Relaxed structures: Rb2NiTe2

A uniaxial stress strained Rb2NiTe2 along [010]. Positive strain is tensile. Indices refer to the conventional cell of the ordered crystal (Immm). The atoms and the rest of the lattice relaxed, so that the only stress is the imposed one.

Rb2NiTe2 (Immm), -2% uniaxial strain along [010], relaxed in PBE:
{"group": "Immm", "cell": {"a": 3.922, "b": 8.018, "c": 10.972}, "sites": [["Ni", "2a", 0, 0, 0], ["Rb", "4j", 0, 0.5, 0.1985], ["Te", "4h", 0, 0.2943, 0.5]]}

Rb2NiTe2 (Immm), -1% uniaxial strain along [010], relaxed in PBE:
{"group": "Immm", "cell": {"a": 3.916, "b": 8.1, "c": 10.941}, "sites": [["Ni", "2a", 0, 0, 0], ["Rb", "4j", 0, 0.5, 0.1981], ["Te", "4h", 0, 0.2959, 0.5]]}

Rb2NiTe2 (Immm), +1% uniaxial strain along [010], relaxed in PBE:
{"group": "Immm", "cell": {"a": 3.904, "b": 8.263, "c": 10.88}, "sites": [["Ni", "2a", 0, 0, 0], ["Rb", "4j", 0, 0.5, 0.1973], ["Te", "4h", 0, 0.299, 0.5]]}

Rb2NiTe2 (Immm), +2% uniaxial strain along [010], relaxed in PBE:
{"group": "Immm", "cell": {"a": 3.899, "b": 8.345, "c": 10.851}, "sites": [["Ni", "2a", 0, 0, 0], ["Rb", "4j", 0, 0.5, 0.197], ["Te", "4h", 0, 0.3005, 0.5]]}

Rb2NiTe2 (Immm), +2% uniaxial strain along [010], other dimensions held, relaxed in PBE:
{"group": "Immm", "cell": {"a": 3.91, "b": 8.345, "c": 10.91}, "sites": [["Ni", "2a", 0, 0, 0], ["Rb", "4j", 0, 0.5, 0.1972], ["Te", "4h", 0, 0.3007, 0.5]]}
